Relaxed structures: PtPBr

One point defect at a time was put into PtPBr: P vacancy; Pt-on-Br antisite. The perfect cell has 27 atoms. Its lattice was held, and the atoms relaxed.

PtPBr (P3m1), relaxed in rev-vdW-DF2 (Quantum ESPRESSO):
{"group": "P3m1", "cell": {"a": 3.516, "c": 6.119}, "sites": [["Br", "1b", "1/3", "2/3", 0.7368], ["P", "1a", 0, 0, 0.233], ["Pt", "1c", "2/3", "1/3", 0.0302]]}

A neutral P vacancy in PtPBr (P3m1), 27-atom cell, relaxed in rev-vdW-DF2 (Quantum ESPRESSO):
{"group": "R3m", "cell": {"a": 10.549, "c": 18.357}, "sites": [["Br", "9b", 0.1073, 0.2145, 0.0999], ["Br", "9b", 0.1091, 0.2181, 0.4127], ["Br", "9b", 0.1108, 0.2216, 0.7536], ["P", "3a", 0, 0, 0.5859], ["P", "3a", 0, 0, 0.9256], ["P", "18c", 0.0023, 0.339, 0.5903], ["Pt", "9b", 0.2176, 0.4352, 0.9869], ["Pt", "9b", 0.22, 0.11, 0.9919], ["Pt", "9b", 0.2207, 0.1104, 0.6526]]}

A neutral Pt-on-Br antisite in PtPBr (P3m1), 27-atom cell, relaxed in rev-vdW-DF2 (Quantum ESPRESSO):
{"group": "R3m", "cell": {"a": 10.549, "c": 18.357}, "sites": [["Br", "3a", 0, 0, 0.5319], ["Br", "3a", 0, 0, 0.8679], ["Br", "18c", 0.0003, 0.3281, 0.2004], ["P", "9b", 0.2152, 0.1076, 0.3656], ["P", "9b", 0.2208, 0.1104, 0.0345], ["P", "9b", 0.222, 0.111, 0.702], ["Pt", "3a", 0, 0, 0.1879], ["Pt", "9b", 0.1099, 0.555, 0.4357], ["Pt", "9b", 0.1109, 0.2218, 0.0976], ["Pt", "9b", 0.111, 0.5555, 0.1012]]}
